Relaxed structures: PuPt2

One point defect at a time was put into PuPt2: Pu-on-Pt antisite; Pu vacancy. The perfect cell has 24 atoms. In each cell the atoms and the lattice relaxed.

A neutral Pu-on-Pt antisite in PuPt2 (Fd-3m), 24-atom cell, spin-polarized, relaxed in PBEsol:
{"group": "R-3m", "cell": {"a": 10.841, "c": 13.321}, "sites": [["Pt", "9d", 0, 0.5, 0.5], ["Pt", "18f", 0, 0.2495, 0], ["Pt", "18h", 0.0849, 0.1699, 0.6663], ["Pu", "3b", 0, 0, 0.5], ["Pu", "6c", 0, 0, 0.1225], ["Pu", "18h", 0.0137, 0.5068, 0.8765]]}
